Computed properties of Ge3In2S6 (R3m)

Ge3In2S6 was derived from Ge3Bi2S6 (R3m) by replacing Bi by In.

How was it computed?
We optimised the atoms and lattice with plane-wave r2SCAN+rVV10 in our DFT code, keeping the symmetry. For comparison we relaxed it with rVV10 (our DFT code).

Computing times, on virtual CPUs of a shared AMD EPYC server
Method | k-points | One run
r2SCAN+rVV10 (our DFT code) | 9×9×9 | 1.8 min on 2 CPUs
rVV10 (our DFT code) | 9×9×9 | 2.1 min on 1 CPU
r2SCAN (our DFT code) | 9×9×9 | 2.2 min on 1 CPU
HSE06 (our DFT code) | 9×9×9 | 88 s on 16 CPUs
One run is the wall time to compute the 11-atom cell from scratch, at fixed geometry with those k-points, plus any analysis of its bands, orbitals and charges, which differs between methods.

The formation energy's elemental references include the S8 molecule. The density of states is a broadened average over interpolated bands, and can be 20% or more from the value at the Fermi level itself.

Where are the atoms?
The crystal is trigonal, R3m (No. 160, hexagonal axes), with a = 3.711 Å, c = 60.841 Å. Its sites are S 3a (0, 0, 0.0815), 3a (0, 0, 0.1875), 3a (0, 0, 0.3524), 3a (0, 0, 0.6352), 3a (0, 0, 0.8072), 3a (0, 0, 0.9177); Ge 3a (0, 0, 0.4538), 3a (0, 0, 0.5411), 3a (0, 0, 0.7274); In 3a (0, 0, 0.9971), 3a (0, 0, 0.2725).

What is known of its stability?
At 0 K, r2SCAN+rVV10 finds no imaginary vibration at the zone centre.

What does the calculation predict?
Property | Method and value
Formation energy (eV/atom) | r2SCAN+rVV10 gives −0.492, rVV10 gives −0.496
Volume per atom (Å³) | r2SCAN+rVV10 gives 21.98, rVV10 gives 22.71
Bulk modulus (GPa) | rVV10 gives 40
Density of states within 0.4 eV of E_F (states/eV per atom) | r2SCAN+rVV10 gives 0.14, rVV10 gives 0.20
Shear modulus (GPa) | rVV10 gives 19
Highest phonon at Γ (cm⁻¹) | r2SCAN+rVV10 gives 333, rVV10 gives 303

It has no band gap in r2SCAN+rVV10. It has none in HSE06 either. Local-orbital LDA in the program CP2K disagrees on the volume per atom, giving 20.04 Å³.